Relaxed structures: ZnTe

One point defect at a time was put into strained ZnTe: Zn vacancy; Te vacancy. The perfect cell has 32 atoms. Its lattice was held, and the atoms relaxed.

A neutral Zn vacancy in ZnTe (I-4m2), under +1.5% of biaxial strain in the (001) plane, 32-atom cell, relaxed in PBEsol (VASP):
{"group": "I-42m", "cell": {"a": 12.319, "c": 11.93}, "sites": [["Te", "8i", 0.1172, 0.1172, 0.8856], ["Te", "8i", 0.1247, 0.1247, 0.3727], ["Te", "16j", 0.1259, 0.3741, 0.1254], ["Zn", "2b", 0, 0, 0.5], ["Zn", "4c", 0, 0.5, 0], ["Zn", "8i", 0.2473, 0.2473, 0.9942], ["Zn", "16j", 0.0049, 0.2464, 0.755]]}

A neutral Te vacancy in ZnTe (I-4m2), under +1.5% of biaxial strain in the (001) plane, 32-atom cell, relaxed in PBEsol (VASP):
31
Lattice="-8.711 0 5.965 0 8.711 -5.965 -8.711 0 -5.965" pbc="T T T"
Te -6.568 8.665 -10.396
Zn -8.839 8.698 -8.98
Zn -9.19 3.897 -8.288
Te -8.783 6.511 -7.484
Te -13.08 6.544 -7.448
Te -4.353 6.524 -7.445
Zn -6.586 6.575 -6.052
Zn -15.231 6.423 -5.884
Zn -10.899 6.595 -5.923
Zn -2.209 6.614 -5.872
Te -10.944 4.371 -4.515
Te -6.626 4.41 -4.489
Te -2.194 4.404 -4.408
Te -15.483 4.32 -4.258
Zn -8.713 8.249 -3.276
Zn -13.155 4.382 -3.058
Zn -8.82 4.306 -2.979
Zn -4.42 4.363 -3.008
Zn -4.256 8.697 -3.044
Zn -4.405 0.043 -2.875
Te -13 2.188 -1.538
Te -8.695 2.154 -1.48
Te -4.347 2.244 -1.448
Te -8.724 6.461 -1.424
Zn -1.752 2.617 -0.599
Zn -10.846 2.281 0.019
Zn -6.527 2.304 0.054
Zn -14.787 2.174 0.314
Te -2.146 0.234 1.295
Te -6.495 0.03 1.467
Te -10.95 0.086 1.528
